Relaxed structures: Ti8C5

A uniaxial stress strained Ti8C5 along [0001]. Positive strain is tensile. The atoms and the rest of the lattice relaxed, so that the only stress is the imposed one.

Ti8C5 (R-3m), relaxed in PBE (VASP):
{"group": "R-3m", "cell": {"a": 6.135, "c": 14.875}, "sites": [["C", "3a", 0, 0, 0], ["C", "3b", 0, 0, 0.5], ["C", "9d", 0, 0.5, 0.5], ["Ti", "6c", 0, 0, 0.2444], ["Ti", "18h", 0.0093, 0.5046, 0.7544]]}

Ti8C5 (R-3m), -1.5% uniaxial strain along [0001], relaxed in PBE (VASP):
{"group": "R-3m", "cell": {"a": 6.152, "c": 14.652}, "sites": [["C", "3a", 0, 0, 0], ["C", "3b", 0, 0, 0.5], ["C", "9d", 0, 0.5, 0.5], ["Ti", "6c", 0, 0, 0.2454], ["Ti", "18h", 0.0094, 0.5047, 0.7541]]}

Ti8C5 (R-3m), -0.75% uniaxial strain along [0001], relaxed in PBE (VASP):
{"group": "R-3m", "cell": {"a": 6.143, "c": 14.763}, "sites": [["C", "3a", 0, 0, 0], ["C", "3b", 0, 0, 0.5], ["C", "9d", 0, 0.5, 0.5], ["Ti", "6c", 0, 0, 0.2449], ["Ti", "18h", 0.0093, 0.5047, 0.7542]]}

Ti8C5 (R-3m), +0.75% uniaxial strain along [0001], relaxed in PBE (VASP):
{"group": "R-3m", "cell": {"a": 6.126, "c": 14.986}, "sites": [["C", "3a", 0, 0, 0], ["C", "3b", 0, 0, 0.5], ["C", "9d", 0, 0.5, 0.5], ["Ti", "6c", 0, 0, 0.244], ["Ti", "18h", 0.0092, 0.5046, 0.7545]]}

Ti8C5 (R-3m), +1.5% uniaxial strain along [0001], relaxed in PBE (VASP):
{"group": "R-3m", "cell": {"a": 6.119, "c": 15.098}, "sites": [["C", "3a", 0, 0, 0], ["C", "3b", 0, 0, 0.5], ["C", "9d", 0, 0.5, 0.5], ["Ti", "6c", 0, 0, 0.2435], ["Ti", "18h", 0.0092, 0.5046, 0.7547]]}

Ti8C5 (R-3m), +1.5% uniaxial strain along [0001], other dimensions held, relaxed in PBE (VASP):
{"group": "R-3m", "cell": {"a": 6.135, "c": 15.098}, "sites": [["C", "3a", 0, 0, 0], ["C", "3b", 0, 0, 0.5], ["C", "9d", 0, 0.5, 0.5], ["Ti", "6c", 0, 0, 0.2435], ["Ti", "18h", 0.0095, 0.5047, 0.7548]]}
